Trigonal MgCd2Zn5Se8 from first principles

The starting structure is that of ZnSe (P6_3mc), with 1/4 of the Zn replaced by Cd and 1/8 of the Zn replaced by Mg in one ordered arrangement.

PBE: plane-wave DFT (GPAW), gave the structure
HSEsol: hybrid DFT (VASP), at the PBE geometry
SevenNet-0: machine-learned potential, relaxed for itself

Computing times, on virtual CPUs of a shared server
Method | k-points | One run
PBE (GPAW) | 7×7×1 | 5.7 min on 4 CPUs
MS2 (VASP) | 7×7×1 | not given
HSEsol (VASP) | 4×4×1 | not given
SevenNet-0 | n/a | under 1 s on 1 CPU
One run is the wall time to compute the 16-atom cell from scratch, at fixed geometry with those k-points, plus any analysis of its bands, orbitals and charges, which differs between methods.

The crystal is trigonal, P3m1 (No. 156), with a = 4.143 Å, c = 27.344 Å. Its sites are Mg 1b (1/3, 2/3, 0.3789); Zn 1a (0, 0, 0.9990), 1b (1/3, 2/3, 0.1186), 1a (0, 0, 0.5034), 1b (1/3, 2/3, 0.6228), 1b (1/3, 2/3, 0.8791); Se 1a (0, 0, 0.0900), 1b (1/3, 2/3, 0.2093), 1a (0, 0, 0.3456), 1b (1/3, 2/3, 0.4741), 1a (0, 0, 0.5943), 1b (1/3, 2/3, 0.7135), 1a (0, 0, 0.8502), 1b (1/3, 2/3, 0.9701); Cd 1a (0, 0, 0.2484), 1a (0, 0, 0.7527).

At 0 K, SevenNet-0 finds no imaginary vibration in a supercell of 64 atoms.

Property | Method and value
Band gap (eV) | PBE gives 0.88, HSEsol gives 1.78
Formation energy (eV/atom) | PBE gives −0.738, SevenNet-0 gives −0.747
Volume per atom (Å³) | PBE gives 25.41, SevenNet-0 gives 25.59
Bulk modulus (GPa) | SevenNet-0 gives 51
Harmonic-mean electron mass (m_e) | PBE gives 0.093
Harmonic-mean hole mass (m_e) | PBE gives 0.36

In PBE the gap is direct; the valence edge is mainly Se p; the conduction edge is mainly Zn s and Se s.